Relaxed structures: Cd3ZnS2Se2

In Cd3ZnS2Se2, every Cd atom was replaced by Be, Mg, Hg or Pb. Each began in the structure of Cd3ZnS2Se2, and the atoms and the lattice relaxed within its symmetry.

Cd3ZnS2Se2 (P3m1), relaxed in PBEsol (VASP):
{"group": "P3m1", "cell": {"a": 4.115, "c": 13.646}, "sites": [["Cd", "1b", "1/3", "2/3", 0.9962], ["Cd", "1c", "2/3", "1/3", 0.2654], ["Cd", "1c", "2/3", "1/3", 0.7496], ["S", "1c", "2/3", "1/3", 0.4501], ["S", "1c", "2/3", "1/3", 0.9336], ["Se", "1b", "1/3", "2/3", 0.1886], ["Se", "1b", "1/3", "2/3", 0.6736], ["Zn", "1b", "1/3", "2/3", 0.4946]]}

Mg3ZnS2Se2 (P3m1), relaxed in PBEsol (VASP):
{"group": "P3m1", "cell": {"a": 4.039, "c": 13.234}, "sites": [["Mg", "1b", "1/3", "2/3", 0.9941], ["Mg", "1c", "2/3", "1/3", 0.2607], ["Mg", "1c", "2/3", "1/3", 0.7514], ["S", "1c", "2/3", "1/3", 0.4461], ["S", "1c", "2/3", "1/3", 0.936], ["Se", "1b", "1/3", "2/3", 0.188], ["Se", "1b", "1/3", "2/3", 0.68], ["Zn", "1b", "1/3", "2/3", 0.4953]]}

Mg3ZnS2Se2 (P3m1), held on the lattice of Cd3ZnS2Se2, relaxed in PBEsol (VASP):
{"group": "P3m1", "cell": {"a": 4.114, "c": 13.651}, "sites": [["Mg", "1b", "1/3", "2/3", 0.9946], ["Mg", "1c", "2/3", "1/3", 0.261], ["Mg", "1c", "2/3", "1/3", 0.7511], ["S", "1c", "2/3", "1/3", 0.4455], ["S", "1c", "2/3", "1/3", 0.9348], ["Se", "1b", "1/3", "2/3", 0.1881], ["Se", "1b", "1/3", "2/3", 0.6797], ["Zn", "1b", "1/3", "2/3", 0.497]]}
